Relaxed structures from a DFT study of B on O's site in SiO2 (P3221)

They can include metastable forms and reference structures, such as a clean host or a free molecule. Learned potentials proposed many of the starting structures, and made any amorphous part.

A periodic cell (BO47Si24, charge -3), relaxed in r2SCAN:
72
Lattice="-4.9196 -8.521 0 -9.8392 0 0 0 0 -10.8317" pbc="T T T"
Si -13.5 -6.365 -10.782
Si -6.076 -1.997 -10.805
O -6.96 -6.208 -10.408
O -11.99 -6.173 -10.223
O -9.562 -1.64 -10.184
O -4.649 -1.742 -10.114
O -9.487 -6.731 -9.68
O -2.194 -2.474 -9.718
O -7.137 -2.425 -9.673
O -4.618 -6.839 -9.604
Si -6.15 -6.62 -8.979
Si -10.951 -6.536 -9.041
Si -3.632 -2.325 -8.977
Si -8.575 -2.144 -9.007
O -6.724 -8.181 -8.699
O -4.122 -3.734 -8.409
O -9.177 -3.494 -8.405
O -11.402 -7.909 -8.318
O -10.948 -5.343 -7.963
O -8.455 -1.017 -7.851
O -3.558 -1.27 -7.764
B -6.38 -5.553 -7.513
Si -2.579 -0.044 -7.323
Si -12.431 -8.409 -7.164
Si -9.998 -4.257 -7.234
Si -5.121 -4.268 -7.165
O -8.377 -7.4 -6.645
O -13.295 -7.188 -6.603
O -5.82 -2.857 -6.607
O -10.968 -3.178 -6.53
Si -7.693 -5.907 -6.27
O -9.027 -4.896 -6.152
O -1.573 -0.635 -6.176
O -3.99 -4.63 -5.956
O -6.707 -0.53 -5.925
Si -3.573 -6.09 -5.396
Si -1.172 -1.999 -5.44
Si -6.083 -1.908 -5.369
O -9.561 -1.778 -4.761
O -11.965 -5.968 -4.707
O -7.142 -5.823 -4.707
O -4.694 -1.659 -4.607
O -4.646 -6.666 -4.305
O -7.111 -2.54 -4.269
O -2.199 -2.433 -4.27
O -9.488 -6.958 -3.98
Si -6.128 -6.45 -3.675
Si -10.924 -6.594 -3.584
Si -8.569 -2.338 -3.614
Si -3.638 -2.26 -3.573
O -11.755 -7.908 -3.006
O -6.617 -7.867 -3.031
O -9.132 -3.711 -3.005
O -4.125 -3.66 -2.93
O -5.998 -5.42 -2.415
O -8.502 -1.281 -2.387
O -3.518 -1.214 -2.363
O -11.029 -5.459 -2.342
Si -7.544 -8.493 -1.868
Si -10.024 -4.337 -1.805
Si -5.045 -4.311 -1.765
Si -7.613 -0.057 -1.806
O -8.558 -7.459 -1.178
O -13.504 -7.509 -1.096
O -5.959 -3.158 -1.093
O -10.871 -3.134 -1.117
O -9.008 -4.912 -0.677
O -6.585 -0.644 -0.687
O -1.629 -0.6 -0.747
O -4.102 -4.96 -0.629
Si -8.476 -6.308 -0.05
Si -1.163 -1.951 -0.017

A periodic cell (BO47Si24, charge -1), relaxed in r2SCAN:
72
Lattice="-4.9196 -8.521 0 -9.8392 0 0 0 0 -10.8317" pbc="T T T"
Si -3.62 -6.184 -10.788
Si -1.168 -1.983 -10.744
O -7.159 -6.108 -10.396
O -7.443 -2.787 -10.21
O -11.999 -6.01 -10.128
O -4.909 -2.022 -9.897
O -9.663 -1.82 -9.94
O -2.35 -2.638 -9.84
O -9.579 -6.775 -9.615
O -4.703 -6.323 -9.611
Si -6.224 -6.065 -9.065
Si -11.055 -6.631 -8.971
Si -3.614 -2.191 -8.954
Si -8.495 -2.587 -8.949
O -11.601 -8.062 -8.487
O -9.442 -3.883 -8.545
O -3.317 -0.774 -8.249
O -6.511 -7.336 -8.088
B -6.405 -4.414 -7.941
O -7.17 -3.336 -7.893
O -8.491 -1.315 -7.887
O -3.856 -3.277 -7.801
O -11.032 -5.674 -7.661
Si -7.513 -0.219 -7.265
Si -7.4 -8.369 -7.247
Si -10.082 -4.45 -7.192
Si -4.932 -3.939 -6.731
O -13.326 -7.603 -6.527
O -10.909 -3.283 -6.452
O -8.485 -7.563 -6.357
O -1.517 -0.694 -6.26
O -6.431 -0.849 -6.236
O -8.993 -5.003 -6.109
O -4.049 -5.031 -5.899
Si -10.873 -2.01 -5.467
Si -13.39 -6.462 -5.392
Si -5.818 -2.127 -5.43
Si -8.484 -6.323 -5.333
O -11.901 -6.261 -4.813
O -6.977 -6.098 -4.783
O -9.4 -1.782 -4.838
O -4.527 -1.514 -4.616
O -6.94 -2.557 -4.308
O -4.551 -6.962 -4.205
O -2.034 -2.326 -4.243
O -9.431 -6.663 -4.071
Si -8.382 -2.235 -3.657
Si -5.999 -6.595 -3.586
Si -3.491 -2.191 -3.581
Si -10.941 -6.445 -3.544
O -4.008 -3.664 -3.155
O -6.613 -7.893 -2.853
O -8.917 -3.576 -2.93
O -11.42 -7.711 -2.696
O -11.014 -5.12 -2.632
O -5.875 -5.4 -2.513
O -8.316 -1.061 -2.541
O -3.416 -1.27 -2.266
Si -4.908 -4.243 -1.945
Si -9.996 -4.134 -1.858
Si -12.408 -8.486 -1.69
Si -2.603 -0.014 -1.673
O -5.792 -3.049 -1.34
O -8.63 -7.478 -1.161
O -10.842 -2.93 -1.227
O -13.436 -7.462 -0.964
O -3.942 -4.855 -0.812
O -9.248 -4.967 -0.703
O -6.539 -0.649 -0.585
O -1.679 -0.528 -0.454
Si -6.165 -2.132 -0.062
Si -8.675 -6.312 -0.042

A periodic cell (BO47Si24, charge -1, atomic moments summing to 0.9 μB), relaxed in r2SCAN:
72
Lattice="-4.9196 -8.521 0 -9.8392 0 0 0 0 -10.8317" pbc="T T T"
Si -3.654 -6.316 -10.81
Si -10.951 -1.968 -10.791
Si -6.055 -2.005 -10.815
O -7.002 -6.279 -10.41
O -12.011 -6.06 -10.213
O -4.579 -1.808 -10.206
O -9.504 -1.697 -10.131
O -4.616 -6.899 -9.67
O -9.529 -6.782 -9.735
O -2.13 -2.503 -9.661
O -7.052 -2.417 -9.618
Si -6.136 -6.673 -9.053
Si -10.971 -6.518 -9.067
Si -3.603 -2.323 -9.01
Si -8.5 -2.18 -8.96
O -6.662 -8.168 -8.563
O -11.47 -7.881 -8.362
O -4.081 -3.713 -8.383
O -9.026 -3.566 -8.34
O -10.883 -5.366 -7.942
O -3.603 -1.227 -7.82
O -8.432 -1.069 -7.783
B -6.344 -5.446 -7.659
Si -2.631 -0.059 -7.28
Si -12.443 -8.396 -7.175
Si -9.98 -4.241 -7.232
Si -5.094 -4.161 -7.145
O -8.48 -7.42 -6.629
O -13.362 -7.193 -6.625
O -10.938 -3.115 -6.593
O -5.786 -2.769 -6.612
O -1.701 -0.62 -6.069
O -9.11 -4.899 -6.045
O -4.069 -4.66 -5.926
O -6.636 -0.411 -5.929
Si -8.543 -6.295 -5.467
Si -3.629 -6.118 -5.41
Si -1.2 -2.007 -5.424
Si -6.046 -1.812 -5.371
O -7.133 -6.054 -4.736
O -12.008 -5.974 -4.732
O -9.597 -1.756 -4.746
O -4.665 -1.574 -4.574
O -9.56 -6.804 -4.308
O -4.636 -6.72 -4.285
O -7.103 -2.467 -4.326
O -2.222 -2.543 -4.293
Si -10.982 -6.515 -3.618
Si -6.092 -6.547 -3.617
Si -8.538 -2.253 -3.634
Si -3.636 -2.291 -3.564
O -6.578 -7.953 -2.981
O -11.497 -7.896 -2.963
O -4.199 -3.679 -2.964
O -9.025 -3.643 -2.982
O -8.442 -1.149 -2.459
O -10.88 -5.397 -2.447
O -6.049 -5.441 -2.436
O -3.438 -1.284 -2.328
Si -9.938 -4.259 -1.8
Si -5.116 -4.302 -1.78
Si -7.511 -0.004 -1.81
Si -2.578 -0.04 -1.793
O -8.552 -7.455 -1.267
O -13.386 -7.393 -1.188
O -6.046 -3.151 -1.13
O -10.83 -3.098 -1.121
O -8.986 -4.913 -0.673
O -6.567 -0.627 -0.655
O -4.18 -4.927 -0.624
O -1.616 -0.586 -0.618
Si -8.511 -6.342 -0.085

A periodic cell (BO47Si24, charge +1), relaxed in r2SCAN:
72
Lattice="-4.9196 -8.521 0 -9.8392 0 0 0 0 -10.8317" pbc="T T T"
Si -6.054 -1.966 -10.83
Si -8.264 -6.213 -10.571
O -11.846 -6.041 -10.292
O -9.433 -1.97 -10.286
O -4.546 -1.705 -10.312
O -4.224 -7.195 -9.701
O -2.103 -2.472 -9.68
O -7.127 -5.505 -9.586
O -9.42 -6.655 -9.546
O -6.967 -2.365 -9.546
Si -3.57 -2.15 -9.101
Si -10.917 -6.418 -9.027
Si -8.486 -2.238 -9.021
B -6.246 -5.387 -8.565
Si -5.118 -7.079 -8.379
O -4.145 -3.47 -8.377
O -11.43 -7.779 -8.302
O -6.132 -8.303 -8.17
O -9.028 -3.531 -8.24
O -8.495 -1.007 -7.959
O -3.526 -0.962 -7.995
O -10.996 -5.243 -7.922
Si -5.331 -4.001 -7.403
Si -12.465 -8.439 -7.281
Si -10.078 -4.142 -7.173
Si -2.517 0 -7.207
O -13.671 -7.222 -6.972
O -8.137 -7.11 -6.825
O -6.092 -2.79 -6.654
O -11.059 -3.048 -6.503
O -4.519 -4.858 -6.227
O -9.179 -4.823 -6.021
O -6.828 -0.428 -5.94
O -1.952 -0.614 -5.836
Si -3.86 -6.166 -5.58
Si -8.593 -6.235 -5.524
Si -6.202 -1.837 -5.351
Si -1.318 -1.988 -5.275
O -12.214 -6.094 -4.959
O -9.746 -6.999 -4.691
O -9.677 -1.734 -4.702
O -7.305 -5.943 -4.612
O -4.767 -1.678 -4.635
O -4.835 -6.811 -4.488
O -7.209 -2.482 -4.28
O -2.299 -2.47 -4.091
Si -11.103 -6.674 -3.874
Si -6.169 -6.496 -3.613
Si -8.649 -2.288 -3.582
Si -3.742 -2.109 -3.447
O -11.611 -8.051 -3.2
O -9.133 -3.69 -2.975
O -6.617 -7.861 -2.918
O -10.807 -5.634 -2.668
O -4.159 -3.481 -2.706
O -5.906 -5.399 -2.473
O -8.536 -1.206 -2.393
O -3.669 -0.897 -2.357
Si -9.912 -4.55 -1.86
Si -7.529 -0.052 -1.912
Si -5.09 -4.28 -1.667
Si -2.445 -0.056 -1.688
O -13.277 -7.312 -1.342
O -10.89 -3.639 -0.961
O -6.114 -3.228 -1.003
O -1.423 -1.072 -1.009
O -8.809 -5.187 -0.85
O -6.574 -0.626 -0.735
O -7.752 -7.513 -0.531
O -4.238 -4.992 -0.47
Si -13.313 -6.353 -0.055
Si -10.893 -2.298 -0.066

A periodic cell (BO47Si24, charge -2, atomic moments summing to 0.4 μB), relaxed in r2SCAN:
72
Lattice="-4.9196 -8.521 0 -9.8392 0 0 0 0 -10.8317" pbc="T T T"
Si -3.66 -6.337 -10.8
Si -6.092 -1.994 -10.812
O -7.017 -6.161 -10.356
O -12.004 -6.137 -10.217
O -9.569 -1.663 -10.18
O -4.654 -1.76 -10.13
O -9.51 -6.731 -9.661
O -2.189 -2.497 -9.711
O -7.13 -2.449 -9.662
O -4.629 -6.814 -9.617
Si -6.155 -6.642 -9.024
Si -10.981 -6.529 -9.034
Si -3.635 -2.334 -9.003
Si -8.577 -2.168 -9.012
O -6.664 -8.173 -8.625
O -4.137 -3.732 -8.399
O -9.151 -3.537 -8.405
O -11.452 -7.9 -8.323
O -10.966 -5.353 -7.933
O -3.568 -1.275 -7.787
O -8.472 -1.052 -7.844
B -6.404 -5.524 -7.524
Si -2.589 -0.085 -7.305
Si -12.465 -8.426 -7.168
Si -10.014 -4.255 -7.236
Si -5.093 -4.225 -7.132
O -8.362 -7.411 -6.648
O -13.367 -7.224 -6.602
O -5.835 -2.856 -6.598
O -10.964 -3.169 -6.528
Si -7.747 -5.93 -6.218
O -9.022 -4.891 -6.157
O -1.594 -0.642 -6.145
O -4.024 -4.702 -5.952
O -6.711 -0.519 -5.934
Si -3.552 -6.141 -5.372
Si -1.167 -2.006 -5.415
Si -6.084 -1.886 -5.357
O -9.554 -1.773 -4.755
O -11.926 -6.002 -4.749
O -7.066 -5.884 -4.738
O -4.676 -1.649 -4.63
O -4.611 -6.697 -4.262
O -7.104 -2.53 -4.264
O -2.199 -2.448 -4.258
O -9.448 -6.929 -4.015
Si -10.889 -6.598 -3.597
Si -6.096 -6.484 -3.639
Si -8.561 -2.323 -3.602
Si -3.64 -2.252 -3.569
O -11.711 -7.906 -2.999
O -6.605 -7.887 -3.003
O -9.114 -3.703 -3.003
O -4.148 -3.654 -2.947
O -11.023 -5.446 -2.379
O -6.007 -5.422 -2.411
O -8.495 -1.255 -2.388
O -3.529 -1.207 -2.359
Si -7.551 -8.498 -1.846
Si -10.034 -4.321 -1.82
Si -5.064 -4.294 -1.773
Si -7.6 -0.037 -1.806
O -8.553 -7.441 -1.172
O -13.497 -7.48 -1.111
O -10.89 -3.116 -1.146
O -5.988 -3.146 -1.11
O -9.046 -4.898 -0.666
O -6.599 -0.627 -0.664
O -1.658 -0.592 -0.699
O -4.124 -4.932 -0.625
Si -8.526 -6.293 -0.045
Si -1.169 -1.963 -0.02

A periodic cell (BO47Si24, atomic moments summing to 0.5 μB), relaxed in r2SCAN:
72
Lattice="-4.9196 -8.521 0 -9.8392 0 0 0 0 -10.8317" pbc="T T T"
Si -6.095 -1.982 -10.822
Si -1.142 -1.974 -10.81
O -7.098 -6.186 -10.3
O -12.079 -6.003 -10.175
O -4.612 -1.795 -10.219
O -9.537 -1.74 -10.133
O -4.663 -6.952 -9.755
O -9.606 -6.803 -9.74
O -2.162 -2.529 -9.685
O -7.067 -2.442 -9.614
Si -6.145 -6.765 -9.113
Si -11.036 -6.515 -9.053
Si -3.628 -2.319 -9.046
Si -8.527 -2.215 -8.966
O -6.632 -8.188 -8.493
O -11.556 -7.881 -8.374
O -4.139 -3.706 -8.403
O -9.009 -3.621 -8.34
O -10.899 -5.392 -7.904
O -3.614 -1.252 -7.829
O -8.474 -1.11 -7.781
B -6.301 -5.447 -7.707
Si -12.492 -8.433 -7.178
Si -9.973 -4.272 -7.217
Si -2.65 -0.109 -7.244
Si -5.048 -4.116 -7.109
O -8.473 -7.431 -6.638
O -13.438 -7.25 -6.6
O -10.924 -3.146 -6.568
O -5.831 -2.807 -6.579
O -9.059 -4.921 -6.054
O -1.717 -0.66 -6.044
O -6.646 -0.428 -5.951
O -4.097 -4.744 -5.938
Si -8.512 -6.317 -5.46
Si -3.592 -6.176 -5.378
Si -1.181 -2.037 -5.398
Si -6.047 -1.803 -5.349
O -7.027 -6.117 -4.853
O -11.944 -6.018 -4.782
O -9.571 -1.767 -4.748
O -4.623 -1.58 -4.631
O -9.488 -6.791 -4.261
O -2.2 -2.56 -4.257
O -7.074 -2.444 -4.275
O -4.572 -6.712 -4.206
Si -10.943 -6.528 -3.617
Si -6.065 -6.538 -3.618
Si -3.625 -2.267 -3.561
Si -8.528 -2.244 -3.61
O -11.461 -7.916 -2.978
O -6.568 -7.924 -2.96
O -9.01 -3.639 -2.965
O -4.212 -3.643 -2.957
O -10.887 -5.395 -2.46
O -6.099 -5.387 -2.481
O -8.456 -1.123 -2.45
O -3.46 -1.227 -2.347
Si -12.429 -8.5 -1.823
Si -5.162 -4.261 -1.8
Si -9.967 -4.239 -1.809
Si -2.586 -0.007 -1.786
O -8.531 -7.401 -1.25
O -13.359 -7.32 -1.25
O -10.876 -3.064 -1.176
O -6.093 -3.109 -1.154
O -9.06 -4.877 -0.631
O -4.265 -4.905 -0.615
O -6.611 -0.59 -0.624
O -1.653 -0.564 -0.585
Si -8.589 -6.308 -0.061
Si -3.678 -6.287 -0.018

A periodic cell (BO47Si24, charge +2, atomic moments summing to 0.6 μB), relaxed in r2SCAN:
72
Lattice="-4.9196 -8.521 0 -9.8392 0 0 0 0 -10.8317" pbc="T T T"
Si -8.455 -6.646 -10.818
Si -3.745 -6.239 -10.827
O -12.118 -6.114 -10.168
O -7.637 -2.77 -10.064
O -2.536 -2.568 -10.051
O -9.642 -6.948 -9.783
B -8.041 -4.242 -9.849
O -5.096 -1.935 -9.778
O -10.007 -1.407 -9.77
O -4.872 -6.529 -9.701
O -7.141 -5.138 -9.377
Si -11.079 -6.681 -9.093
Si -3.705 -2.254 -8.987
Si -8.838 -2.124 -8.99
O -9.124 -3.766 -8.706
Si -5.935 -6.021 -8.589
O -11.591 -8.047 -8.429
O -3.92 -3.585 -8.125
O -3.283 -0.976 -8.109
O -6.631 -7.347 -7.995
O -10.912 -5.56 -7.934
O -8.351 -1.322 -7.733
Si -9.948 -4.457 -7.326
Si -4.945 -4.417 -7.177
Si -7.418 -8.478 -7.136
Si -7.418 -0.107 -7.128
O -10.712 -3.191 -6.73
O -6.068 -3.377 -6.604
O -13.167 -7.476 -6.386
O -8.872 -5.065 -6.32
O -8.501 -7.687 -6.237
O -1.444 -0.735 -6.18
O -6.412 -0.785 -6.097
O -4.055 -5.003 -5.964
Si -5.952 -2.2 -5.485
Si -10.813 -2.119 -5.493
Si -8.449 -6.326 -5.373
Si -13.31 -6.321 -5.25
O -4.412 -2.026 -5.055
O -6.942 -5.999 -4.881
O -9.355 -2.024 -4.809
O -11.919 -5.937 -4.518
O -1.993 -2.622 -4.339
O -6.858 -2.553 -4.193
O -4.521 -6.836 -4.141
O -9.43 -6.523 -4.112
Si -3.497 -2.402 -3.788
Si -6.02 -6.525 -3.651
Si -8.335 -2.317 -3.59
Si -10.859 -6.399 -3.382
O -6.661 -7.902 -3.123
O -4.076 -3.724 -3.067
O -11.398 -7.765 -2.713
O -8.712 -3.664 -2.749
O -3.558 -1.219 -2.678
O -8.382 -1.074 -2.563
O -6.007 -5.422 -2.458
O -10.659 -5.336 -2.148
Si -2.705 -0.028 -2.027
Si -5.024 -4.273 -1.89
Si -12.495 -8.461 -1.759
Si -9.685 -4.197 -1.597
O -8.634 -7.415 -1.403
O -5.957 -3.108 -1.222
O -13.543 -7.427 -1.098
O -10.473 -2.991 -0.929
O -1.796 -0.592 -0.811
O -4.095 -4.841 -0.707
O -6.778 -0.661 -0.52
O -8.726 -4.852 -0.264
Si -6.232 -2.075 -0.043
Si -1.325 -1.88 -0.001

A periodic cell (BO47Si24, charge +3), relaxed in r2SCAN:
72
Lattice="-4.9196 -8.521 0 -9.8392 0 0 0 0 -10.8317" pbc="T T T"
Si -1.239 -2.131 -10.61
O -7.219 -6.427 -10.316
O -4.672 -1.677 -10.195
O -4.735 -7.188 -10.015
O -12.261 -5.952 -9.962
Si -6.252 -7.625 -9.866
O -9.745 -6.861 -9.888
O -7.186 -2.232 -9.909
O -2.398 -2.81 -9.756
O -9.812 -1.921 -9.636
Si -11.081 -6.554 -9.068
Si -3.831 -2.46 -9.067
Si -8.397 -2.098 -8.927
O -6.613 -8.241 -8.455
O -4.602 -3.783 -8.515
O -11.484 -7.882 -8.284
O -8.486 -3.696 -8.17
O -10.706 -5.374 -7.98
O -3.539 -1.489 -7.805
O -8.249 -1.197 -7.633
B -7.488 -4.43 -7.416
Si -9.821 -4.354 -7.22
Si -5.469 -4.082 -7.179
Si -2.6 -0.316 -7.248
Si -12.354 -8.43 -7.041
O -8.445 -7.661 -6.615
O -13.424 -7.342 -6.565
O -8.407 -5.094 -6.521
O -5.811 -2.688 -6.465
O -10.544 -3.27 -6.383
O -4.728 -5.072 -6.168
O -1.605 -0.816 -6.097
O -6.455 -0.309 -5.822
Si -8.439 -6.535 -5.489
Si -3.835 -6.214 -5.444
Si -10.839 -2.061 -5.297
Si -5.888 -1.688 -5.195
O -12.265 -5.67 -4.865
O -9.795 -6.291 -4.737
O -9.424 -1.652 -4.684
O -7.149 -6.426 -4.608
O -4.437 -1.542 -4.492
O -4.627 -6.827 -4.181
O -2.045 -2.627 -4.215
O -6.926 -2.328 -4.148
Si -11.141 -6.192 -3.822
Si -3.464 -2.37 -3.482
Si -8.392 -2.104 -3.521
Si -6.034 -6.647 -3.449
O -11.445 -7.653 -3.195
O -4.125 -3.744 -2.968
O -8.888 -3.507 -2.91
O -6.364 -8.024 -2.65
O -10.915 -5.142 -2.612
O -6.092 -5.396 -2.435
O -8.359 -0.944 -2.409
O -3.197 -1.46 -2.15
Si -12.296 -8.269 -1.961
Si -9.915 -4.134 -1.853
Si -5.154 -4.232 -1.805
Si -2.556 -0.095 -1.672
O -13.184 -7.073 -1.359
O -8.589 -7.513 -1.335
O -6.019 -2.965 -1.291
O -10.725 -2.92 -1.111
O -6.405 -0.363 -0.812
O -9.082 -4.925 -0.704
O -4.376 -4.842 -0.513
Si -8.703 -6.386 -0.172
Si -6.057 -1.8 -0.177
O -1.693 -0.466 -0.168
Si -3.714 -6.232 -0.046

A periodic cell (BO47Si24, charge +1), relaxed in r2SCAN:
72
Lattice="-4.9196 -8.521 0 -9.8392 0 0 0 0 -10.8317" pbc="T T T"
O -7.074 -6.487 -10.679
Si -3.547 -6.071 -10.702
Si -10.841 -2.241 -10.632
O -4.491 -1.878 -10.261
O -9.551 -6.847 -9.944
O -11.993 -5.876 -9.928
O -9.402 -1.982 -9.904
O -6.837 -2.871 -9.666
O -4.748 -5.93 -9.643
O -2.071 -2.655 -9.503
Si -6.338 -5.996 -9.322
Si -10.804 -6.463 -9.033
Si -3.475 -2.039 -8.998
Si -8.226 -2.277 -8.917
B -6.756 -4.172 -8.603
O -3.269 -0.579 -8.36
O -11.21 -7.788 -8.219
O -6.571 -7.046 -8.099
O -8.263 -3.771 -8.143
O -10.399 -5.31 -7.981
O -4.076 -3.047 -7.916
O -7.981 -1.155 -7.855
Si -7.393 -8.182 -7.304
Si -5.325 -3.789 -7.191
Si -12.25 -8.369 -7.141
Si -9.549 -4.284 -7.133
O -13.416 -7.318 -6.839
O -10.354 -2.947 -6.812
O -4.686 -5.021 -6.36
O -1.478 -0.574 -6.424
O -8.46 -7.477 -6.32
O -6.035 -2.808 -6.13
O -8.892 -4.933 -5.845
O -6.601 -0.294 -5.781
Si -4.023 -6.302 -5.66
Si -10.863 -1.906 -5.656
Si -8.744 -6.404 -5.155
Si -6.068 -1.634 -5.043
O -12.551 -6.002 -4.757
O -2.245 -2.576 -4.824
O -5.095 -7.015 -4.697
O -9.601 -1.584 -4.707
O -10.079 -6.815 -4.383
O -4.591 -1.408 -4.427
O -7.543 -6.233 -4.122
O -7.111 -2.064 -3.894
Si -3.477 -2.399 -3.784
Si -11.455 -6.421 -3.649
Si -6.163 -6.783 -3.526
Si -8.668 -2.051 -3.472
O -4.191 -3.795 -3.375
O -9.128 -3.513 -2.995
O -6.418 -8.208 -2.833
O -11.89 -7.669 -2.702
O -11.203 -5.118 -2.731
O -5.662 -5.721 -2.432
O -2.956 -1.795 -2.386
O -8.777 -1.02 -2.223
Si -10.003 -4.378 -1.961
Si -4.808 -4.431 -2.02
Si -2.392 -0.439 -1.733
Si -7.71 -0.011 -1.55
O -8.563 -8.042 -1.274
O -9.023 -5.444 -1.271
O -5.764 -3.356 -1.238
O -3.662 -4.902 -0.983
O -10.641 -3.43 -0.836
O -6.671 -0.917 -0.646
O -13.403 -7.547 -0.539
O -1.474 -0.863 -0.473
Si -8.577 -6.696 -0.382
Si -5.883 -2.213 -0.129

A periodic cell (BO47Si24, atomic moments summing to 0.4 μB), relaxed in r2SCAN:
72
Lattice="-4.9196 -8.521 0 -9.8392 0 0 0 0 -10.8317" pbc="T T T"
Si -3.745 -6.085 -10.675
O -7.16 -6.354 -10.646
Si -10.868 -2.189 -10.591
O -4.551 -1.644 -10.23
O -12.102 -5.919 -10.049
O -9.634 -6.877 -9.902
O -6.97 -2.536 -9.932
O -9.533 -2.05 -9.691
O -2.206 -2.638 -9.602
O -4.833 -6.293 -9.511
Si -6.448 -6.295 -9.175
Si -10.946 -6.456 -9.077
Si -3.65 -2.236 -9.013
Si -8.182 -2.363 -8.921
O -6.699 -7.743 -8.438
O -11.432 -7.741 -8.251
O -4.287 -3.539 -8.35
O -8.284 -3.893 -8.164
O -10.567 -5.256 -8.058
B -6.95 -4.779 -8.04
O -3.523 -1.097 -7.877
O -7.951 -1.319 -7.741
Si -7.523 -8.451 -7.261
Si -9.65 -4.287 -7.199
Si -5.356 -4.038 -7.206
Si -12.29 -8.469 -7.103
O -10.403 -2.916 -6.852
O -13.513 -7.552 -6.607
O -8.515 -7.432 -6.485
O -4.491 -5.084 -6.294
O -5.681 -2.755 -6.275
O -1.559 -0.558 -6.192
O -9.067 -4.935 -5.869
O -6.429 -0.302 -5.838
Si -3.815 -6.322 -5.557
Si -10.852 -1.952 -5.611
Si -8.627 -6.381 -5.27
Si -5.91 -1.667 -5.141
O -12.159 -5.986 -5.015
O -2.189 -2.688 -4.774
O -9.562 -1.656 -4.694
O -7.22 -6.212 -4.54
O -4.505 -1.417 -4.378
O -4.677 -6.787 -4.274
O -9.765 -6.796 -4.211
O -7.036 -2.188 -4.105
Si -11.24 -6.341 -3.732
Si -3.382 -2.388 -3.721
Si -6.062 -6.571 -3.487
Si -8.533 -2.089 -3.523
O -4.061 -3.768 -3.223
O -11.845 -7.549 -2.859
O -8.974 -3.517 -2.929
O -11.15 -5.003 -2.823
O -6.385 -7.941 -2.719
O -5.962 -5.35 -2.44
O -2.782 -1.662 -2.422
O -8.581 -1.002 -2.326
Si -9.984 -4.305 -1.955
Si -4.956 -4.2 -1.937
Si -12.599 -8.347 -1.684
Si -2.309 -0.314 -1.687
O -5.769 -2.905 -1.4
O -8.545 -8.022 -1.213
O -9.152 -5.451 -1.219
O -10.635 -3.316 -0.877
O -13.559 -7.373 -0.835
O -4.046 -4.759 -0.724
O -6.566 -0.484 -0.699
O -1.38 -0.77 -0.442
Si -8.644 -6.672 -0.328
Si -5.941 -1.875 -0.171

A periodic cell (BO47Si24, charge +2, atomic moments summing to 0.6 μB), relaxed in r2SCAN:
72
Lattice="-4.9196 -8.521 0 -9.8392 0 0 0 0 -10.8317" pbc="T T T"
Si -13.345 -6.113 -10.707
Si -10.956 -2.248 -10.723
O -6.944 -6.272 -10.591
O -4.534 -1.829 -10.247
O -11.859 -6.014 -10.108
O -9.478 -2.122 -10.015
O -9.36 -6.76 -9.79
O -6.864 -2.925 -9.652
O -2.143 -2.735 -9.571
O -4.586 -5.962 -9.488
Si -6.165 -6.025 -9.209
Si -10.748 -6.463 -9.044
Si -8.32 -2.287 -8.986
Si -3.478 -2.013 -9.028
B -6.839 -4.093 -8.658
O -3.146 -0.574 -8.415
O -11.166 -7.782 -8.223
O -8.272 -3.789 -8.152
O -6.529 -6.999 -7.995
O -10.528 -5.221 -8.028
O -8.053 -1.098 -8.017
O -4.156 -2.957 -7.91
Si -7.369 -8.197 -7.281
Si -12.251 -8.395 -7.209
Si -9.619 -4.3 -7.119
Si -5.249 -3.827 -7.139
O -13.375 -7.325 -6.831
O -10.333 -2.917 -6.787
O -8.498 -7.528 -6.359
O -4.549 -5.013 -6.352
O -1.464 -0.56 -6.373
O -6.237 -2.994 -6.198
O -8.993 -5.014 -5.86
O -6.638 -0.44 -5.88
Si -3.934 -6.33 -5.625
Si -10.81 -1.878 -5.605
Si -8.768 -6.477 -5.17
Si -6.129 -1.768 -5.124
O -5.055 -6.987 -4.693
O -12.473 -6.046 -4.711
O -2.141 -2.531 -4.694
O -4.591 -1.604 -4.688
O -9.511 -1.548 -4.715
O -10.049 -6.972 -4.355
O -7.527 -6.268 -4.192
O -7.083 -2.149 -3.89
Si -3.474 -2.357 -3.788
Si -11.408 -6.558 -3.599
Si -6.146 -6.755 -3.541
Si -8.649 -2.123 -3.473
O -4.076 -3.775 -3.296
O -9.178 -3.595 -3.093
O -6.349 -8.165 -2.798
O -11.934 -7.815 -2.718
O -11.092 -5.355 -2.582
O -5.696 -5.64 -2.478
O -3.206 -1.521 -2.437
O -8.78 -1.164 -2.169
Si -4.812 -4.397 -2.002
Si -10.016 -4.359 -1.947
Si -2.446 -0.291 -1.735
Si -7.783 -0.069 -1.528
O -8.485 -7.733 -1.276
O -5.785 -3.301 -1.261
O -10.85 -3.297 -1.077
O -8.968 -5.126 -0.984
O -3.745 -4.893 -0.896
O -13.523 -7.554 -0.598
O -6.767 -0.906 -0.526
O -1.619 -0.821 -0.44
Si -8.477 -6.477 -0.275
Si -5.902 -2.189 -0.133
